Relaxed structures: BiSbSeTe2

One point defect at a time was put into a sheet of BiSbSeTe2: Se vacancy; Sb vacancy. The perfect cell has 35 atoms. Its lattice was held, and the atoms relaxed.

A neutral Se vacancy in a sheet of BiSbSeTe2, 35-atom cell, relaxed in PBE (VASP):
34
Lattice="-2.1421 11.1305 0 -8.5683 -7.4204 0 0 0 20.1269" pbc="T T F"
Te -8.563 -2.497 6.469
Te -4.29 -2.486 6.539
Te -6.426 1.237 6.475
Te -2.124 1.253 6.469
Te -4.27 4.948 6.539
Te -8.591 4.954 6.469
Te -2.15 8.669 6.539
Sb -8.579 -7.248 8.2
Sb -6.57 -3.805 8.2
Sb -8.584 0.034 8.193
Sb -4.306 -0.031 8.193
Sb -1.987 3.633 8.2
Sb -6.389 3.707 8.193
Sb -4.284 7.42 8.195
Se -6.409 -1.24 9.965
Se -2.148 -1.218 9.99
Se -8.58 2.46 9.965
Se -4.29 2.49 9.965
Se -6.44 6.169 9.99
Se -2.123 6.179 9.99
Bi -6.426 1.237 11.75
Bi -4.273 -2.492 11.821
Bi -4.274 4.966 11.821
Bi -2.163 8.656 11.821
Bi -8.573 -2.469 11.878
Bi -2.144 1.23 11.878
Bi -8.562 4.949 11.878
Te -8.552 -0.035 13.595
Te -4.262 0.032 13.595
Te -6.465 3.713 13.595
Te -4.284 7.42 13.645
Te -6.42 -3.712 13.654
Te -0.005 -0.005 13.654
Te -2.143 3.717 13.654
